Trigonal Cu3NO4 from first principles

Cu3NO4 was derived from Cu3PO4 (P-3m1) by replacing P by N.

Method
The geometry is from r2SCAN+D3(BJ) (VASP, 520 eV cutoff) under symmetry constraints. Single-point runs followed with the hybrid HSE06+D3(BJ) (VASP). Values from rev-vdW-DF2 (VASP) follow a separate relaxation.

Computing times, on virtual CPUs of a shared Intel Xeon server
Method | k-points | One run
r2SCAN+D3(BJ) (VASP) | 5×5×5 | not given
r2SCAN+D3(BJ) (GPAW) | 5×5×5 | 16 min on 8 CPUs
rev-vdW-DF2 (VASP) | 5×5×5 | not given
HSE06+D3(BJ) (VASP) | 3×3×3 | not given
One run is the wall time to compute the 16-atom cell from scratch, at fixed geometry with those k-points, plus any analysis of its bands, orbitals and charges, which differs between methods.

Structure
{"space_group": "P-3m1 (No. 164)", "abc_angstrom": [5.987, 5.987, 5.074], "angles": [90, 90, 120], "sites": [["O", "2d", 0.3333, 0.6667, 0.0476], ["O", "6i", 0.4169, 0.2084, 0.3261], ["N", "2d", 0.6667, 0.3333, 0.2252], ["Cu", "6i", 0.1431, 0.2861, 0.2162]]}

Cu has 3 O at 1.99 to 2.15 Å; N has 4 O at 1.38 to 1.39 Å.

Properties
Method | Band gap (eV) | Formation energy (eV/atom) | Volume per atom (Å³)
r2SCAN+D3(BJ) | 0.22 | −0.117 | 9.84
HSE06+D3(BJ) | 1.39 | n/a | n/a
rev-vdW-DF2 | 0.08 | −0.164 | 10.19

In GPAW, r2SCAN+D3(BJ) gives a formation energy of −0.070 eV/atom.